Relaxed structures: Pt4S2Se5Te

One point defect at a time was put into Pt4S2Se5Te: S vacancy (site 1 of 2); Se vacancy (site 2 of 5); Pt vacancy (site 3 of 4). The perfect cell has 36 atoms. Its lattice was held, and the atoms relaxed.

Pt4S2Se5Te (P3m1), relaxed in rVV10:
{"group": "P3m1", "cell": {"a": 3.813, "c": 20.613}, "sites": [["Pt", "1a", 0, 0, 0.2661], ["Pt", "1a", 0, 0, 0.5036], ["Pt", "1a", 0, 0, 0.741], ["Pt", "1a", 0, 0, 0.9907], ["S", "1b", "1/3", "2/3", 0.3236], ["S", "1b", "1/3", "2/3", 0.5607], ["Se", "1b", "1/3", "2/3", 0.805], ["Se", "1c", "2/3", "1/3", 0.2029], ["Se", "1c", "2/3", "1/3", 0.4406], ["Se", "1c", "2/3", "1/3", 0.677], ["Se", "1c", "2/3", "1/3", 0.9244], ["Te", "1b", "1/3", "2/3", 0.0644]]}

A neutral S vacancy (site 1 of 2) in Pt4S2Se5Te (P3m1), 36-atom cell, relaxed in r2SCAN+D3(BJ):
{"group": "P31m", "cell": {"a": 6.449, "c": 20.731}, "sites": [["Pt", "3c", 0, 0.6633, 0.2684], ["Pt", "3c", 0, 0.6659, 0.5017], ["Pt", "3c", 0, 0.6663, 0.9909], ["Pt", "3c", 0, 0.6666, 0.7403], ["S", "1a", 0, 0, 0.5566], ["S", "2b", "1/3", "2/3", 0.3235], ["S", "2b", "1/3", "2/3", 0.5576], ["Se", "1a", 0, 0, 0.8028], ["Se", "2b", "1/3", "2/3", 0.8027], ["Se", "3c", 0, 0.3138, 0.2086], ["Se", "3c", 0, 0.3304, 0.4396], ["Se", "3c", 0, 0.3327, 0.9262], ["Se", "3c", 0, 0.3333, 0.6776], ["Te", "1a", 0, 0, 0.0637], ["Te", "2b", "1/3", "2/3", 0.063]]}

A neutral S vacancy (site 1 of 2) in Pt4S2Se5Te (P3m1), 36-atom cell, relaxed in rVV10:
{"group": "P31m", "cell": {"a": 6.604, "c": 20.613}, "sites": [["Pt", "3c", 0, 0.3336, 0.2586], ["Pt", "3c", 0, 0.3338, 0.0058], ["Pt", "3c", 0, 0.3341, 0.4993], ["Pt", "3c", 0, 0.335, 0.7355], ["S", "1a", 0, 0, 0.4431], ["S", "2b", "1/3", "2/3", 0.4422], ["S", "2b", "1/3", "2/3", 0.6788], ["Se", "1a", 0, 0, 0.1942], ["Se", "2b", "1/3", "2/3", 0.1946], ["Se", "3c", 0, 0.6667, 0.3227], ["Se", "3c", 0, 0.6678, 0.0722], ["Se", "3c", 0, 0.6692, 0.5629], ["Se", "3c", 0, 0.6852, 0.7963], ["Te", "1a", 0, 0, 0.9301], ["Te", "2b", "1/3", "2/3", 0.9327]]}

A neutral Se vacancy (site 2 of 5) in Pt4S2Se5Te (P3m1), 36-atom cell, relaxed in r2SCAN+D3(BJ):
{"group": "P31m", "cell": {"a": 6.449, "c": 20.731}, "sites": [["Pt", "3c", 0, 0.3269, 0.5068], ["Pt", "3c", 0, 0.3336, 0.9877], ["Pt", "3c", 0, 0.334, 0.7357], ["Pt", "3c", 0, 0.334, 0.2728], ["S", "3c", 0, 0.6692, 0.3293], ["S", "3c", 0, 0.682, 0.5587], ["Se", "1a", 0, 0, 0.212], ["Se", "1a", 0, 0, 0.6713], ["Se", "1a", 0, 0, 0.9226], ["Se", "2b", "1/3", "2/3", 0.2109], ["Se", "2b", "1/3", "2/3", 0.4455], ["Se", "2b", "1/3", "2/3", 0.6736], ["Se", "2b", "1/3", "2/3", 0.923], ["Se", "3c", 0, 0.6671, 0.7981], ["Te", "3c", 0, 0.6669, 0.0598]]}

A neutral Se vacancy (site 2 of 5) in Pt4S2Se5Te (P3m1), 36-atom cell, relaxed in rVV10:
{"group": "P31m", "cell": {"a": 6.604, "c": 20.613}, "sites": [["Pt", "3c", 0, 0.6657, 0.2617], ["Pt", "3c", 0, 0.6659, 0.731], ["Pt", "3c", 0, 0.6662, 0.0095], ["Pt", "3c", 0, 0.674, 0.4951], ["S", "3c", 0, 0.3147, 0.442], ["S", "3c", 0, 0.3315, 0.673], ["Se", "1a", 0, 0, 0.0763], ["Se", "1a", 0, 0, 0.328], ["Se", "1a", 0, 0, 0.7929], ["Se", "2b", "1/3", "2/3", 0.0759], ["Se", "2b", "1/3", "2/3", 0.3255], ["Se", "2b", "1/3", "2/3", 0.5574], ["Se", "2b", "1/3", "2/3", 0.7942], ["Se", "3c", 0, 0.3321, 0.1978], ["Te", "3c", 0, 0.3329, 0.9359]]}

A neutral Pt vacancy (site 3 of 4) in Pt4S2Se5Te (P3m1), 36-atom cell, relaxed in r2SCAN+D3(BJ):
{"group": "P31m", "cell": {"a": 6.449, "c": 20.731}, "sites": [["Pt", "1a", 0, 0, 0.2793], ["Pt", "1a", 0, 0, 0.7319], ["Pt", "1a", 0, 0, 0.9837], ["Pt", "2b", "1/3", "2/3", 0.2796], ["Pt", "2b", "1/3", "2/3", 0.5065], ["Pt", "2b", "1/3", "2/3", 0.7306], ["Pt", "2b", "1/3", "2/3", 0.984], ["S", "3c", 0, 0.3362, 0.3363], ["S", "3c", 0, 0.3678, 0.5657], ["Se", "3c", 0, 0.3347, 0.7933], ["Se", "3c", 0, 0.6626, 0.4441], ["Se", "3c", 0, 0.6659, 0.6675], ["Se", "3c", 0, 0.6663, 0.9191], ["Se", "3c", 0, 0.6664, 0.2176], ["Te", "3c", 0, 0.3329, 0.0565]]}

A neutral Pt vacancy (site 3 of 4) in Pt4S2Se5Te (P3m1), 36-atom cell, relaxed in rVV10:
{"group": "P31m", "cell": {"a": 6.604, "c": 20.613}, "sites": [["Pt", "1a", 0, 0, 0.0112], ["Pt", "1a", 0, 0, 0.2638], ["Pt", "1a", 0, 0, 0.7283], ["Pt", "2b", "1/3", "2/3", 0.0108], ["Pt", "2b", "1/3", "2/3", 0.2646], ["Pt", "2b", "1/3", "2/3", 0.4956], ["Pt", "2b", "1/3", "2/3", 0.7283], ["S", "3c", 0, 0.6314, 0.4352], ["S", "3c", 0, 0.663, 0.6699], ["Se", "3c", 0, 0.3331, 0.7914], ["Se", "3c", 0, 0.3339, 0.0774], ["Se", "3c", 0, 0.3345, 0.3296], ["Se", "3c", 0, 0.3372, 0.5595], ["Se", "3c", 0, 0.6655, 0.2005], ["Te", "3c", 0, 0.6673, 0.9369]]}
